Relaxed structures: Pb2TiSnO6

In Pb2TiSnO6 at 4 GPa, every Pb atom was replaced by Sr or Ba. Each began in the structure of Pb2TiSnO6, and the atoms and the lattice relaxed at 4 GPa within its symmetry.

Sr2TiSnO6 (P4/mmm), at 4 GPa, relaxed in PBEsol (VASP):
{"group": "P4/mmm", "cell": {"a": 5.581, "c": 3.963}, "sites": [["O", "1a", 0, 0, 0], ["O", "1c", 0.5, 0.5, 0], ["O", "4k", 0.2436, 0.2436, 0.5], ["Sn", "1d", 0.5, 0.5, 0.5], ["Sr", "2f", 0, 0.5, 0], ["Ti", "1b", 0, 0, 0.5]]}

Ba2TiSnO6 (P4/mmm), at 4 GPa, relaxed in PBEsol (VASP):
{"group": "P4/mmm", "cell": {"a": 5.689, "c": 4.041}, "sites": [["Ba", "2f", 0, 0.5, 0], ["O", "1a", 0, 0, 0], ["O", "1c", 0.5, 0.5, 0], ["O", "4k", 0.2431, 0.2431, 0.5], ["Sn", "1d", 0.5, 0.5, 0.5], ["Ti", "1b", 0, 0, 0.5]]}
